Relaxed structures: YAl3

In YAl3, one Al atom in 18 was replaced by Zn, Ga or Sn. All runs used one cell of 24 atoms, in which the atoms and the lattice relaxed.

Zn substituting for Al in YAl3 (P63/mmc), 1 in 18, relaxed in PBEsol (VASP):
24
Lattice="-3.1067 -5.3583 4.5878 6.2136 0 4.5879 -3.1067 5.3583 4.5878" pbc="T T T"
Al -0.004 -1.596 3.443
Al -1.373 0.797 3.42
Al 1.359 0.794 3.422
Zn -3.107 -3.767 5.735
Y 0.01 -3.581 5.746
Al -1.376 -0.794 5.731
Al 1.377 -0.794 5.733
Al 4.829 -0.794 5.738
Al -0.004 1.591 5.727
Y -3.107 1.781 5.735
Y 3.097 1.778 5.724
Al -1.722 4.564 5.732
Al 1.748 -4.564 8.048
Y -3.102 -1.781 8.021
Y 3.103 -1.781 8.037
Al 0 -1.585 8.029
Al -4.84 0.797 8.049
Al -1.375 0.796 8.031
Al 1.376 0.796 8.026
Y 0 3.579 8.029
Al 3.111 3.762 8.026
Al -1.377 -0.794 10.325
Al 1.376 -0.794 10.327
Al 0.004 1.591 10.331

Ga substituting for Al in YAl3 (P63/mmc), 1 in 18, relaxed in PBEsol (VASP):
24
Lattice="-3.1045 -5.4039 4.5697 6.2097 0 4.5702 -3.1045 5.4039 4.5697" pbc="T T T"
Al 0.003 -1.597 3.434
Al -1.372 0.784 3.428
Al 1.375 0.781 3.434
Ga -3.104 -3.836 5.712
Y -0.019 -3.59 5.72
Al -1.35 -0.768 5.717
Al 1.394 -0.792 5.723
Al 4.831 -0.805 5.718
Al 0.01 1.601 5.704
Y -3.104 1.805 5.712
Y 3.124 1.814 5.705
Al -1.726 4.599 5.707
Al 1.73 -4.623 7.991
Y -3.106 -1.818 7.958
Y 3.107 -1.818 8.036
Al 0 -1.58 7.997
Al -4.837 0.784 7.997
Al -1.378 0.805 8.003
Al 1.379 0.805 7.992
Y 0 3.601 7.997
Al 3.103 3.807 7.991
Al -1.393 -0.792 10.271
Al 1.351 -0.768 10.278
Al -0.009 1.601 10.291

Sn substituting for Al in YAl3 (P63/mmc), 1 in 18, relaxed in PBEsol (VASP):
24
Lattice="-3.1342 -5.4029 4.5996 6.2688 0 4.5998 -3.1342 5.4029 4.5996" pbc="T T T"
Al -0.003 -1.596 3.456
Al -1.399 0.774 3.503
Al 1.405 0.771 3.507
Sn -3.134 -3.758 5.749
Y 0.005 -3.608 5.743
Al 4.869 -0.843 5.745
Y -3.134 1.793 5.749
Al -1.36 -0.773 5.769
Al 1.381 -0.796 5.763
Al 0.002 1.608 5.754
Y 3.13 1.795 5.756
Al -1.734 4.56 5.755
Al 1.729 -4.632 7.992
Y 3.135 -1.769 8.031
Al 0 -1.6 8.049
Al -4.87 0.774 7.996
Al 1.376 0.805 8.043
Y 0 3.614 8.049
Al 3.137 3.807 8.043
Y -3.134 -1.769 8.068
Al -1.376 0.805 8.056
Al -1.381 -0.796 10.336
Al 1.361 -0.773 10.33
Al -0.002 1.608 10.345
